Crystal record: Tm2Ho3Fe2Cd4 (Pbam)

The starting structure is that of Ho5Pd2In4 (Pbam), with the Ho on one of its sites replaced by Tm, Pd replaced by Fe, and In replaced by Cd.

Method
VASP relaxed the atoms and the lattice in PBE, with PBE PAW potentials (Fe_pv, Cd, Ho_3, Tm_3), a 520 eV cutoff, Gaussian smearing of 0.1 eV and 4×2×7 k-points along the computed cell's own vectors. The spins are collinear and spin–orbit coupling is left out, so no moment has an orbital part. An atom's moment is the part within a sphere round it, so the atoms' moments needn't add up to the cell's. In a test, such moments on V to Ni lay typically 0.2 to 0.4 μB from measured ordered moments. In a test, a search of spin orders like the one below ended with antiparallel spins for three in four known antiferromagnets, and with parallel ones for seven in eight ferromagnets.

Computing times, on virtual CPUs of a shared server
Method | k-points | Work | Runs | Total CPU time
PBE (VASP) | 4×2×7 | 1 cell of 22 atoms, relaxed | 5 | 17 h
A total includes any relaxation, mostly from another method's geometry, and further runs for band edges, spin states, other properties or references, whose cells and meshes can differ.

The 4f electrons of Ho are frozen in the core, as in Ho³⁺, so no computed moment includes theirs. By Hund's rules the free ion has 10 μB, from spin and orbit together, and a crystal's field can lower that. The 4f electrons of Tm are frozen in the core, as in Tm³⁺, so no computed moment includes theirs. By Hund's rules the free ion has 7 μB, from spin and orbit together, and a crystal's field can lower that. The PBE formation energy is against the pure elements, each relaxed by the same method, and has no fitted corrections. In a test on known compounds, such values lay typically 0.05 eV per atom from measured enthalpies, and over 0.18 in one case of ten. It doesn't show whether the crystal is stable against other compounds.

Results
Property | Method and value
Net spin moment of the 22-atom cell, without the 4f electrons of Ho and Tm | PBE gives 5.44 μB
Formation energy | PBE gives −0.163 eV/atom
Volume | PBE gives 22.96 Å³ per atom

In PBE the state given has parallel spins, and no gap or one of under 0.1 eV. Its spins started with sizes of 3 μB on Fe. The crystal was first relaxed from a start with parallel spins, and two other patterns of signs were then tried at that geometry. The first state is the one given. The nearest other had antiparallel spins that cancel, and lay 17 meV per atom of Fe above it. An order that wasn't tried may lie lower. The relaxation kept the symmetry of the atoms and their starting spins. Any distortions of under 0.02 Å were then averaged out.

Structure
The crystal is orthorhombic, Pbam (No. 55), with a = 7.760 Å, b = 17.935 Å, c = 3.630 Å. These and the sites are of the conventional cell, and the computed one has 22 atoms.

Element | Site | Position | Spin moment in PBE, without the 4f electrons of Ho and Tm (μB)
Fe | 4h | 0.0383, 0.3011, 1/2 | 1.77
Cd | 4h | 0.2900, 0.0701, 1/2 | 0.00
Cd | 4h | 0.4273, 0.3479, 1/2 | −0.01
Ho | 2a | 0, 0, 0 | 0.04
Ho | 4g | 0.1145, 0.4108, 0 | −0.17
Tm | 4g | 0.2514, 0.2192, 0 | −0.20